Relaxed structures: CaLa2Bi9

One point defect at a time was put into CaLa2Bi9: La vacancy; Bi interstitial; B interstitial. The perfect cell has 24 atoms. Its lattice was held, and the atoms relaxed.

A neutral La vacancy in CaLa2Bi9 (P4/mmm), 24-atom cell, relaxed in r2SCAN:
{"group": "I4mm", "cell": {"a": 6.887, "c": 31.628}, "sites": [["Bi", "4b", 0, 0.5, 0.0013], ["Bi", "4b", 0, 0.5, 0.1647], ["Bi", "4b", 0, 0.5, 0.3329], ["Bi", "8c", 0.2422, 0.2422, 0.2469], ["Bi", "8c", 0.2427, 0.2427, 0.0858], ["Bi", "8c", 0.248, 0.248, 0.4175], ["Ca", "2a", 0, 0, 0.0002], ["Ca", "2a", 0, 0, 0.5004], ["La", "2a", 0, 0, 0.3294], ["La", "2a", 0, 0, 0.6705], ["La", "2a", 0, 0, 0.8329]]}

A neutral La vacancy in CaLa2Bi9 (P4/mmm), 24-atom cell, relaxed in PBEsol:
{"group": "I4mm", "cell": {"a": 6.858, "c": 30.621}, "sites": [["Bi", "4b", 0, 0.5, 0.0015], ["Bi", "4b", 0, 0.5, 0.1657], ["Bi", "4b", 0, 0.5, 0.3323], ["Bi", "8c", 0.2432, 0.2432, 0.2475], ["Bi", "8c", 0.2454, 0.2454, 0.0853], ["Bi", "8c", 0.2492, 0.2492, 0.4172], ["Ca", "2a", 0, 0, 0.4999], ["Ca", "2a", 0, 0, 0], ["La", "2a", 0, 0, 0.3308], ["La", "2a", 0, 0, 0.6702], ["La", "2a", 0, 0, 0.8323]]}

A neutral Bi interstitial in CaLa2Bi9 (P4/mmm), 24-atom cell, relaxed in r2SCAN:
{"group": "I4", "cell": {"a": 6.887, "c": 31.628}, "sites": [["Bi", "2a", 0, 0, 0.9193], ["Bi", "4b", 0, 0.5, 0.0073], ["Bi", "4b", 0, 0.5, 0.1629], ["Bi", "4b", 0, 0.5, 0.327], ["Bi", "8c", 0.108, 0.7037, 0.417], ["Bi", "8c", 0.2444, 0.7528, 0.2432], ["Bi", "8c", 0.2459, 0.2466, 0.5863], ["Ca", "2a", 0, 0, 0.0185], ["Ca", "2a", 0, 0, 0.5106], ["La", "2a", 0, 0, 0.1638], ["La", "2a", 0, 0, 0.3213], ["La", "2a", 0, 0, 0.6656], ["La", "2a", 0, 0, 0.8148]]}

A neutral Bi interstitial in CaLa2Bi9 (P4/mmm), 24-atom cell, relaxed in PBEsol:
{"group": "I4", "cell": {"a": 6.858, "c": 30.621}, "sites": [["Bi", "2a", 0, 0, 0.9214], ["Bi", "4b", 0, 0.5, 0.0078], ["Bi", "4b", 0, 0.5, 0.1638], ["Bi", "4b", 0, 0.5, 0.325], ["Bi", "8c", 0.1124, 0.7054, 0.416], ["Bi", "8c", 0.2449, 0.7521, 0.2435], ["Bi", "8c", 0.245, 0.2459, 0.5863], ["Ca", "2a", 0, 0, 0.0204], ["Ca", "2a", 0, 0, 0.5089], ["La", "2a", 0, 0, 0.164], ["La", "2a", 0, 0, 0.3224], ["La", "2a", 0, 0, 0.6655], ["La", "2a", 0, 0, 0.8159]]}

A neutral B interstitial in CaLa2Bi9 (P4/mmm), 24-atom cell, relaxed in r2SCAN:
{"group": "I4mm", "cell": {"a": 6.887, "c": 31.628}, "sites": [["B", "2a", 0, 0, 0.9137], ["Bi", "4b", 0, 0.5, 0.1644], ["Bi", "4b", 0, 0.5, 0.3368], ["Bi", "4b", 0, 0.5, 0.4986], ["Bi", "8c", 0.2474, 0.2474, 0.0839], ["Bi", "8c", 0.2489, 0.2489, 0.7483], ["Bi", "8c", 0.2497, 0.2497, 0.4187], ["Ca", "2a", 0, 0, 0.0034], ["Ca", "2a", 0, 0, 0.5101], ["La", "2a", 0, 0, 0.1669], ["La", "2a", 0, 0, 0.3256], ["La", "2a", 0, 0, 0.6658], ["La", "2a", 0, 0, 0.8278]]}

A neutral B interstitial in CaLa2Bi9 (P4/mmm), 24-atom cell, relaxed in PBEsol:
{"group": "I4mm", "cell": {"a": 6.858, "c": 30.621}, "sites": [["B", "2a", 0, 0, 0.9151], ["Bi", "4b", 0, 0.5, 0.1648], ["Bi", "4b", 0, 0.5, 0.3352], ["Bi", "4b", 0, 0.5, 0.4996], ["Bi", "8c", 0.249, 0.249, 0.0836], ["Bi", "8c", 0.249, 0.249, 0.4184], ["Bi", "8c", 0.2498, 0.2498, 0.7486], ["Ca", "2a", 0, 0, 0.0045], ["Ca", "2a", 0, 0, 0.5077], ["La", "2a", 0, 0, 0.1667], ["La", "2a", 0, 0, 0.3276], ["La", "2a", 0, 0, 0.6656], ["La", "2a", 0, 0, 0.8276]]}
